Relaxed structures: Sb4S3

In Sb4S3, every S atom was replaced by O, Se or Te. Each began in the structure of Sb4S3, and the atoms and the lattice relaxed within its symmetry.

Sb4O3 (R-3m), unstable to distortion according to a learned potential, relaxed in rev-vdW-DF2 (VASP):
{"group": "R-3m", "cell": {"a": 3.631, "c": 36.164}, "sites": [["O", "3a", 0, 0, 0], ["O", "6c", 0, 0, 0.3983], ["Sb", "6c", 0, 0, 0.1393], ["Sb", "6c", 0, 0, 0.2929]]}

Sb4Se3 (R-3m), relaxed in r2SCAN+rVV10 (VASP):
{"group": "R-3m", "cell": {"a": 4.123, "c": 40.705}, "sites": [["Sb", "6c", 0, 0, 0.1469], ["Sb", "6c", 0, 0, 0.2886], ["Se", "3a", 0, 0, 0], ["Se", "6c", 0, 0, 0.4152]]}

Sb4Te3 (R-3m), relaxed in r2SCAN+rVV10 (VASP):
{"group": "R-3m", "cell": {"a": 4.314, "c": 41.981}, "sites": [["Sb", "6c", 0, 0, 0.1484], ["Sb", "6c", 0, 0, 0.2867], ["Te", "3a", 0, 0, 0], ["Te", "6c", 0, 0, 0.4204]]}

Sb4Te3 (R-3m), relaxed in rev-vdW-DF2 (VASP):
{"group": "R-3m", "cell": {"a": 4.345, "c": 41.337}, "sites": [["Sb", "6c", 0, 0, 0.1478], ["Sb", "6c", 0, 0, 0.2859], ["Te", "3a", 0, 0, 0], ["Te", "6c", 0, 0, 0.4222]]}

Sb4Se3 (R-3m), held on the lattice of Sb4S3, relaxed in r2SCAN+rVV10 (VASP):
{"group": "R-3m", "cell": {"a": 4.024, "c": 39.592}, "sites": [["Sb", "6c", 0, 0, 0.1461], ["Sb", "6c", 0, 0, 0.2874], ["Se", "3a", 0, 0, 0], ["Se", "6c", 0, 0, 0.4182]]}

Sb4Se3 (R-3m), held on the lattice of Sb4S3, relaxed in rev-vdW-DF2 (VASP):
{"group": "R-3m", "cell": {"a": 4.064, "c": 38.292}, "sites": [["Sb", "6c", 0, 0, 0.1452], ["Sb", "6c", 0, 0, 0.2864], ["Se", "3a", 0, 0, 0], ["Se", "6c", 0, 0, 0.4206]]}
